Computed properties of Ti3Cr3S (Cm)

The starting structure is that of Ti6O (P-31m), with half of the Ti replaced by Cr and O replaced by S in one ordered arrangement.

GPAW relaxed the cell in LDA, with GPAW's LDA PAW data sets, plane waves to 550 eV, Gaussian smearing of 0.1 eV. A copy was also relaxed with the machine-learned potential PET-OMat-S.

Computing times, on virtual CPUs of a shared server
Method | k-points | One run
LDA (GPAW) | 9×9×7 | 2.4 min on 8 CPUs
PET-OMat-S | n/a | under 1 s on 1 CPU
One run is the wall time to compute the 7-atom cell from scratch, at fixed geometry with those k-points, plus any analysis of its bands, orbitals and charges, which differs between methods.

The density of states is a broadened average over interpolated bands, and can be 20% or more from the value at the Fermi level itself. The properties listed below are for a state with no moment on Cr. The formation energy's elemental references include the S8 molecule.

data_Ti3Cr3S
_symmetry_space_group_name_H-M 'Cm'
_symmetry_Int_Tables_number 8
_cell_length_a 4.842
_cell_length_b 7.631
_cell_length_c 4.991
_cell_angle_alpha 90
_cell_angle_beta 92.86
_cell_angle_gamma 90
loop_
_atom_site_label
_atom_site_fract_x
_atom_site_fract_y
_atom_site_fract_z
S1 0.8464 0 0.0021
Ti1 0.3841 0 0.8155
Ti2 0.1701 0.1924 0.2181
Cr1 0.6595 0 0.3935
Cr2 0.3849 0.3069 0.6763

Property | LDA | PET-OMat-S
Formation energy (eV/atom) | −0.212 | −0.114
Volume per atom (Å³) | 13.16 | 14.05
Density of states at E_F (states/eV per atom) | 0.78 | n/a

It has no band gap in LDA, and the states at the Fermi level are mainly Cr d and Ti d.

At 0 K, PET-OMat-S finds it unstable against strain.